Relaxed structures: LiCd

In LiCd, every Cd atom was replaced by Mg or Hg. Each began in the structure of LiCd, and the atoms and the lattice relaxed within its symmetry.

LiCd (P-6m2), relaxed in PBE (VASP):
{"group": "P-6m2", "cell": {"a": 3.099, "c": 4.794}, "sites": [["Cd", "1d", "1/3", "2/3", 0.5], ["Li", "1a", 0, 0, 0]]}

LiMg (P-6m2), relaxed in PBE (VASP):
{"group": "P-6m2", "cell": {"a": 3.113, "c": 5.065}, "sites": [["Li", "1a", 0, 0, 0], ["Mg", "1d", "1/3", "2/3", 0.5]]}

LiHg (P-6m2), relaxed in PBE (VASP):
{"group": "P-6m2", "cell": {"a": 3.377, "c": 4.169}, "sites": [["Hg", "1d", "1/3", "2/3", 0.5], ["Li", "1a", 0, 0, 0]]}

LiMg (P-6m2), held on the lattice of LiCd, relaxed in PBE (VASP):
{"group": "P-6m2", "cell": {"a": 3.099, "c": 4.793}, "sites": [["Li", "1a", 0, 0, 0], ["Mg", "1d", "1/3", "2/3", 0.5]]}
